Relaxed structures: BaTiO3

In BaTiO3, a fraction x of the Ba atoms was replaced by Sr. Every composition used one cell of 10 atoms with 2 of these sites, and the atoms and the lattice relaxed.

BaSrTi2O6 (Imm2), relaxed in PBE (VASP):
{"group": "Imm2", "cell": {"a": 5.694, "b": 7.924, "c": 5.732}, "sites": [["Ba", "2b", 0, 0.5, 0.0043], ["O", "2a", 0, 0, 0.4805], ["O", "2b", 0, 0.5, 0.4874], ["O", "8e", 0.2459, 0.2506, 0.7337], ["Sr", "2a", 0, 0, 0.0159], ["Ti", "4d", 0, 0.2501, 0.5184]]}
